Crystal record: K2CdF2Cl2 (I4/mmm)

This crystal was derived from K2MgF2Cl2 (I4/mmm; itself made from K2MgCl4 by substitution) by replacing Mg by Cd.

How was it computed?
Quantum ESPRESSO relaxed the cell in PBEsol, with GBRV 1.5 ultrasoft PBEsol pseudopotentials, cutoffs of 45 Ry for the orbitals and 360 Ry for the density, and Gaussian smearing of 0.02 eV. That geometry also served for the hybrid PBE0@PBE (GPAW). A copy was also relaxed with the machine-learned potential PET-MAD-S 1.6.

Computing times, on virtual CPUs of a shared server
Method | k-points | One run
PBEsol (Quantum ESPRESSO) | 5×5×5 | not given
r2SCAN+D3(BJ) (GPAW) | 5×5×5 | 14 min on 2 CPUs
PBE0@PBE (GPAW) | 3×3×3 | 2.8 min on 2 CPUs
PET-MAD-S 1.6 | n/a | under 1 s on 1 CPU
One run is the wall time to compute the 7-atom cell from scratch, at fixed geometry with those k-points, plus any analysis of its bands, orbitals and charges, which differs between methods.

A machine-learned potential finds that this structure, once disturbed, distorts and gains at least 82 meV per atom. The PBE0@PBE k-mesh misses a band edge, which was reached by a step of 0.46 eV along the PBEsol bands.

Where are the atoms?
The crystal is tetragonal (I4/mmm). Its primitive cell in extended XYZ format, in Å:
7
Lattice="0 -5.2424 0 -5.2424 0 0 2.6212 -2.6212 -6.4878" pbc="T T T"
F 0 -5.242 -2.143
F -2.621 -2.621 -4.345
Cd 0 0 0
Cl 0 -2.621 0
Cl -2.621 0 0
K 0 -5.242 -4.562
K -2.621 -2.621 -1.925

What does the calculation predict?
Method | Band gap (eV) | Formation energy (eV/atom) | Volume per atom (Å³) | Harmonic-mean electron mass (m_e)
PBEsol | 3.44 | −1.997 | 25.47 | 0.524
PBE0@PBE | 5.65 | n/a | n/a | n/a
PET-MAD-S 1.6 | n/a | −2.235 | 26.05 | n/a

In PBEsol the gap is indirect; the valence edge is mainly Cl p. Local-orbital vdW-DF2 in the program SIESTA disagrees on the volume per atom, giving 28.10 Å³.

What is known of its stability?
At 0 K, PET-MAD-S 1.6 finds it unstable, with imaginary vibration at the zone centre (down to 58i cm⁻¹).